Relaxed structures: ScInO3

Hydrostatic pressure was applied to ScInO3. The atoms and the lattice relaxed at each pressure.

ScInO3 (P63/mmc), at 1.5 GPa, relaxed in PBEsol (GPAW):
{"group": "P6_3/mmc", "cell": {"a": 3.471, "c": 12.164}, "sites": [["In", "2c", "1/3", "2/3", 0.25], ["O", "2b", 0, 0, 0.25], ["O", "4f", "1/3", "2/3", 0.0741], ["Sc", "2a", 0, 0, 0]]}

ScInO3 (P63/mmc), at 3 GPa, relaxed in PBEsol (GPAW):
{"group": "P6_3/mmc", "cell": {"a": 3.464, "c": 12.112}, "sites": [["In", "2c", "1/3", "2/3", 0.25], ["O", "2b", 0, 0, 0.25], ["O", "4f", "1/3", "2/3", 0.074], ["Sc", "2a", 0, 0, 0]]}

ScInO3 (P63/mmc), at 4.5 GPa, relaxed in PBEsol (GPAW):
{"group": "P6_3/mmc", "cell": {"a": 3.457, "c": 12.061}, "sites": [["In", "2c", "1/3", "2/3", 0.25], ["O", "2b", 0, 0, 0.25], ["O", "4f", "1/3", "2/3", 0.0739], ["Sc", "2a", 0, 0, 0]]}

ScInO3 (P63/mmc), at 6 GPa, relaxed in PBEsol (GPAW):
{"group": "P6_3/mmc", "cell": {"a": 3.45, "c": 12.012}, "sites": [["In", "2c", "1/3", "2/3", 0.25], ["O", "2b", 0, 0, 0.25], ["O", "4f", "1/3", "2/3", 0.0738], ["Sc", "2a", 0, 0, 0]]}
